Relaxed structures: SrSnO2

Films of SrSnO2 with (010) faces were cut to different thicknesses. Each has the bulk's composition, and bare surfaces. Indices refer to the conventional cell of the ordered crystal (P21/m). The in-plane lattice was held at the bulk's, and all atoms relaxed.

SrSnO2 (P21/m), relaxed in PBEsol (VASP):
{"group": "P2_1/m", "cell": {"a": 5.451, "b": 4.314, "c": 7.289, "beta": 108.7}, "sites": [["O", "2e", 0.0275, 0.25, 0.1129], ["O", "2e", 0.3325, 0.75, 0.3536], ["Sn", "2e", 0.0414, 0.25, 0.8258], ["Sr", "2e", 0.4935, 0.75, 0.7009]]}

The (010) surface of SrSnO2 (P21/m), 4.4 Å film, relaxed in PBEsol (VASP):
8
Lattice="7.2997 -0.1318 0 -1.6647 5.1938 0 0 0 15.2149" pbc="T T F"
Sn 0.553 0.432 6.143
O 2.225 1.323 6.869
Sr 4.516 1.988 7.112
O -1.066 3.964 7.403
O 6.701 1.098 7.812
Sr 1.119 3.074 8.103
O 3.41 3.739 8.345
Sn 5.082 4.63 9.072

The (010) surface of SrSnO2 (P21/m), 6.6 Å film, relaxed in PBEsol (VASP):
12
Lattice="7.2997 -0.1318 0 -1.6647 5.1938 0 0 0 17.4298" pbc="T T F"
Sn -0.334 5.021 6.543
O 4.879 4.935 6.585
O 2.039 1.701 6.749
Sr 4.226 2.545 6.674
Sn 6.12 0.112 8.715
Sr 1.225 2.767 8.715
O 3.512 3.492 8.715
O -0.713 4.802 8.715
O 2.039 1.701 10.681
Sr 4.226 2.545 10.756
O 4.879 4.935 10.845
Sn -0.334 5.021 10.887

The (010) surface of SrSnO2 (P21/m), 8.9 Å film, relaxed in PBEsol (VASP):
16
Lattice="7.2997 -0.1318 0 -1.6647 5.1938 0 0 0 19.6447" pbc="T T F"
Sn 0.781 0.122 6.497
O 2.065 1.673 6.612
Sr 4.319 2.311 6.646
O 6.123 0.718 6.748
O 0.613 0.182 8.65
Sr 1.364 2.604 8.716
O 3.683 3.384 8.703
Sn 5.816 0.177 8.9
Sn -0.181 4.885 10.745
O 1.952 1.678 10.942
Sr 4.271 2.458 10.929
O 5.022 4.88 10.995
O -0.488 4.345 12.897
Sr 1.316 2.751 12.999
O 3.57 3.389 13.032
Sn 4.854 4.94 13.148
